Relaxed structures: SnGe2Te3

Sheets with different numbers of (0001) layers were taken from layered SnGe2Te3, stacked as in the bulk. Each sheet stands free in vacuum, and its atoms and in-plane lattice relaxed.

SnGe2Te3 (P3m1), relaxed in r2SCAN+rVV10 (our DFT code):
{"group": "P3m1", "cell": {"a": 4.257, "c": 11.073}, "sites": [["Ge", "1a", 0, 0, 0.0125], ["Ge", "1c", "2/3", "1/3", 0.3305], ["Sn", "1b", "1/3", "2/3", 0.6717], ["Te", "1a", 0, 0, 0.4587], ["Te", "1b", "1/3", "2/3", 0.1406], ["Te", "1c", "2/3", "1/3", 0.8229]]}

SnGe2Te3 (P3m1), relaxed in rVV10 (Quantum ESPRESSO):
{"group": "P3m1", "cell": {"a": 4.358, "c": 11.314}, "sites": [["Ge", "1a", 0, 0, 0.0121], ["Ge", "1c", "2/3", "1/3", 0.332], ["Sn", "1b", "1/3", "2/3", 0.6714], ["Te", "1a", 0, 0, 0.46], ["Te", "1b", "1/3", "2/3", 0.1402], ["Te", "1c", "2/3", "1/3", 0.8213]]}

SnGe2Te3 (P3m1), relaxed in LDA (our DFT code):
{"group": "P3m1", "cell": {"a": 4.211, "c": 10.675}, "sites": [["Ge", "1a", 0, 0, 0.0087], ["Ge", "1c", "2/3", "1/3", 0.3262], ["Sn", "1b", "1/3", "2/3", 0.668], ["Te", "1a", 0, 0, 0.4617], ["Te", "1b", "1/3", "2/3", 0.1444], ["Te", "1c", "2/3", "1/3", 0.828]]}

A sheet of SnGe2Te3 (P3m1), 1 layer, relaxed in r2SCAN+rVV10 (our DFT code):
6
Lattice="4.1251 0 0 -2.0626 3.5725 0 0 0 22.1482" pbc="T T F"
Te 2.063 1.191 6.364
Ge 0 0 7.785
Te 0 2.382 10.084
Sn 2.063 1.191 11.75
Te 0 0 14.381
Ge 0 2.382 15.846

A sheet of SnGe2Te3 (P3m1), 1 layer, relaxed in rVV10 (Quantum ESPRESSO):
6
Lattice="4.2207 0 0 -2.1103 3.6552 0 0 0 22.1482" pbc="T T F"
Te 2.11 1.218 6.251
Ge 0 0 7.705
Te 0 2.437 10.102
Sn 2.11 1.218 11.792
Te 0 0 14.436
Ge 0 2.437 15.924

A sheet of SnGe2Te3 (P3m1), 1 layer, relaxed in LDA (our DFT code):
6
Lattice="4.0919 0 0 -2.046 3.5437 0 0 0 22.1482" pbc="T T F"
Te 2.046 1.181 6.616
Ge 0 0 8.023
Te 0 2.362 10.107
Sn 2.046 1.181 11.77
Te 0 0 14.12
Ge 0 2.362 15.574

A sheet of SnGe2Te3 (P3m1), 2 layers, relaxed in r2SCAN+rVV10 (our DFT code):
12
Lattice="4.1814 0 0 -2.0907 3.6212 0 0 0 33.4708" pbc="T T F"
Te 2.091 1.207 6.417
Ge 0 0 7.819
Te 0 2.414 10.089
Sn 2.091 1.207 11.743
Te 0 0 14.23
Ge 0 2.414 15.65
Te 2.091 1.207 17.842
Ge 0 0 19.263
Te 0 2.414 21.464
Sn 2.091 1.207 23.136
Te 0 0 25.636
Ge 0 2.414 27.065

A sheet of SnGe2Te3 (P3m1), 2 layers, relaxed in rVV10 (Quantum ESPRESSO):
12
Lattice="4.2807 0 0 -2.1404 3.7072 0 0 0 33.4708" pbc="T T F"
Te 2.14 1.236 6.161
Ge 0 0 7.583
Te 0 2.471 9.946
Sn 2.14 1.236 11.625
Te 0 0 14.157
Ge 0 2.471 15.604
Te 2.14 1.236 17.881
Ge 0 0 19.332
Te 0 2.471 21.608
Sn 2.14 1.236 23.303
Te 0 0 25.852
Ge 0 2.471 27.303

A sheet of SnGe2Te3 (P3m1), 2 layers, relaxed in LDA (our DFT code):
12
Lattice="4.1396 0 0 -2.0698 3.585 0 0 0 33.4708" pbc="T T F"
Te 2.07 1.195 6.882
Ge 0 0 8.27
Te 0 2.39 10.333
Sn 2.07 1.195 11.994
Te 0 0 14.29
Ge 0 2.39 15.723
Te 2.07 1.195 17.751
Ge 0 0 19.187
Te 0 2.39 21.207
Sn 2.07 1.195 22.893
Te 0 0 25.201
Ge 0 2.39 26.624
